Relaxed structures: MnFe6

Films of MnFe6 with (100) faces were cut to different thicknesses. Each has the bulk's composition, and bare surfaces. Indices refer to the conventional cell of the ordered crystal (C2/m). On the cubic axes of the simpler crystal in which Mn and Fe aren't told apart, (100) is of the type {210}. The in-plane lattice was held at the bulk's, and all atoms relaxed.

MnFe6 (C2/m), spin-polarized, relaxed in PBE (GPAW):
{"group": "C2/m", "cell": {"a": 8.985, "b": 2.825, "c": 6.364, "beta": 98.11}, "sites": [["Fe", "4i", 0.0709, 0.5, 0.7159], ["Fe", "4i", 0.1433, 0, 0.4286], ["Fe", "4i", 0.2133, 0.5, 0.1414], ["Mn", "2a", 0, 0, 0]]}

The (100) surface of MnFe6 (C2/m), 4.4 Å film, spin-polarized, relaxed in PBE (GPAW):
7
Lattice="2.8245 0 0 0 6.3637 0 0 0 16.7855" pbc="T T F"
Fe 0 5.183 6.562
Fe 1.412 3.245 7.152
Fe 0 1.281 7.711
Mn 1.412 5.73 8.393
Fe 0 3.816 9.074
Fe 1.412 1.852 9.633
Fe 0 6.278 10.223

The (100) surface of MnFe6 (C2/m), 8.9 Å film, spin-polarized, relaxed in PBE (GPAW):
14
Lattice="2.8245 0 0 0 6.3637 0 0 0 21.2157" pbc="T T F"
Fe 0 5.254 6.587
Fe 1.412 3.242 7.072
Fe 0 1.281 7.691
Mn 1.412 5.749 8.449
Fe 0 3.827 8.991
Fe 1.412 1.906 9.643
Fe 0 0.007 10.302
Fe 1.412 4.457 10.913
Fe 0 2.558 11.573
Fe 1.412 0.637 12.225
Mn 0 5.079 12.767
Fe 1.412 3.183 13.525
Fe 0 1.222 14.144
Fe 1.412 5.574 14.628

The (100) surface of MnFe6 (C2/m), 13.3 Å film, spin-polarized, relaxed in PBE (GPAW):
21
Lattice="2.8245 0 0 0 6.3637 0 0 0 25.6458" pbc="T T F"
Fe 0 5.256 6.577
Fe 1.412 3.248 7.064
Fe 0 1.282 7.667
Mn 1.412 5.752 8.434
Fe 0 3.833 8.989
Fe 1.412 1.905 9.616
Fe 0 0.006 10.298
Fe 1.412 4.466 10.929
Fe 0 2.548 11.533
Fe 1.412 0.634 12.205
Mn 0 5.097 12.823
Fe 1.412 3.196 13.441
Fe 0 1.283 14.113
Fe 1.412 5.728 14.717
Fe 0 3.825 15.348
Fe 1.412 1.926 16.03
Fe 0 6.362 16.657
Mn 1.412 4.442 17.211
Fe 0 2.549 17.978
Fe 1.412 0.583 18.582
Fe 0 4.938 19.069
